Relaxed structures: Ca3MgO12

In Ca3MgO12, every Mg atom was replaced by Sr or Ba. Each began in the structure of Ca3MgO12, and the atoms and the lattice relaxed within its symmetry.

Ca3MgO12 (C2), relaxed in r2SCAN (VASP):
{"group": "C2", "cell": {"a": 12.636, "b": 5.592, "c": 5.768, "beta": 116.83}, "sites": [["Ca", "2b", 0, 0.4951, 0.5], ["Ca", "4c", 0.2447, 0.9985, 0.7505], ["Mg", "2a", 0, 0.9855, 0], ["O", "2a", 0, 0.4933, 0], ["O", "2b", 0, 0.9582, 0.5], ["O", "4c", 0.0586, 0.1106, 0.3872], ["O", "4c", 0.0706, 0.6546, 0.9271], ["O", "4c", 0.1641, 0.1156, 0.0379], ["O", "4c", 0.1824, 0.6222, 0.5373], ["O", "4c", 0.25, 0.9656, 0.245]]}

Ca3MgO12 (C2), relaxed in vdW-DF3-opt2 (Quantum ESPRESSO):
{"group": "C2", "cell": {"a": 12.61, "b": 5.586, "c": 5.788, "beta": 116.99}, "sites": [["Ca", "2b", 0, 0.4951, 0.5], ["Ca", "4c", 0.245, 0.9977, 0.7499], ["Mg", "2a", 0, 0.9865, 0], ["O", "2a", 0, 0.4895, 0], ["O", "2b", 0, 0.9583, 0.5], ["O", "4c", 0.0598, 0.1133, 0.388], ["O", "4c", 0.071, 0.6528, 0.9253], ["O", "4c", 0.1656, 0.1161, 0.0366], ["O", "4c", 0.1812, 0.6241, 0.5327], ["O", "4c", 0.2485, 0.4643, 0.7518]]}

SrCa3O12 (C2), relaxed in PBEsol (VASP):
{"group": "C2", "cell": {"a": 12.986, "b": 5.746, "c": 6.068, "beta": 117.76}, "sites": [["Ca", "2b", 0, 0.5027, 0.5], ["Ca", "4c", 0.2473, 0.504, 0.2457], ["O", "2a", 0, 0.5394, 0], ["O", "2b", 0, 0.0217, 0.5], ["O", "4c", 0.0669, 0.3921, 0.2139], ["O", "4c", 0.0735, 0.87, 0.7048], ["O", "4c", 0.1813, 0.3745, 0.8288], ["O", "4c", 0.192, 0.8708, 0.3461], ["O", "4c", 0.2481, 0.5233, 0.7474], ["Sr", "2a", 0, 0.0006, 0]]}

SrCa3O12 (C2), relaxed in vdW-DF3-opt2 (Quantum ESPRESSO):
{"group": "C2", "cell": {"a": 13.006, "b": 5.751, "c": 6.099, "beta": 117.84}, "sites": [["Ca", "2b", 0, 0.5029, 0.5], ["Ca", "4c", 0.2472, 0.5046, 0.2454], ["O", "2a", 0, 0.5408, 0], ["O", "2b", 0, 0.0235, 0.5], ["O", "4c", 0.0675, 0.391, 0.2165], ["O", "4c", 0.074, 0.8688, 0.707], ["O", "4c", 0.1808, 0.3734, 0.83], ["O", "4c", 0.1915, 0.8698, 0.3476], ["O", "4c", 0.2484, 0.5251, 0.7477], ["Sr", "2a", 0, 0.0014, 0]]}

BaCa3O12 (C2), relaxed in PBEsol (VASP):
{"group": "C2", "cell": {"a": 13.117, "b": 6.051, "c": 5.943, "beta": 116.76}, "sites": [["Ba", "2a", 0, 0.9893, 0], ["Ca", "2b", 0, 0.487, 0.5], ["Ca", "4c", 0.2447, 0.4833, 0.2494], ["O", "2a", 0, 0.4523, 0], ["O", "2b", 0, 0.9946, 0.5], ["O", "4c", 0.0695, 0.5905, 0.924], ["O", "4c", 0.0818, 0.1387, 0.4703], ["O", "4c", 0.1748, 0.6343, 0.5228], ["O", "4c", 0.2009, 0.1333, 0.0442], ["O", "4c", 0.2411, 0.4913, 0.7387]]}

BaCa3O12 (C2), relaxed in vdW-DF3-opt2 (Quantum ESPRESSO):
{"group": "C2", "cell": {"a": 13.169, "b": 6.077, "c": 5.964, "beta": 116.69}, "sites": [["Ba", "2a", 0, 0.9876, 0], ["Ca", "2b", 0, 0.4866, 0.5], ["Ca", "4c", 0.2444, 0.4818, 0.2502], ["O", "2a", 0, 0.4496, 0], ["O", "2b", 0, 0.9942, 0.5], ["O", "4c", 0.0706, 0.589, 0.9234], ["O", "4c", 0.0832, 0.1409, 0.4726], ["O", "4c", 0.1733, 0.6372, 0.519], ["O", "4c", 0.2019, 0.1341, 0.0433], ["O", "4c", 0.2399, 0.491, 0.7367]]}
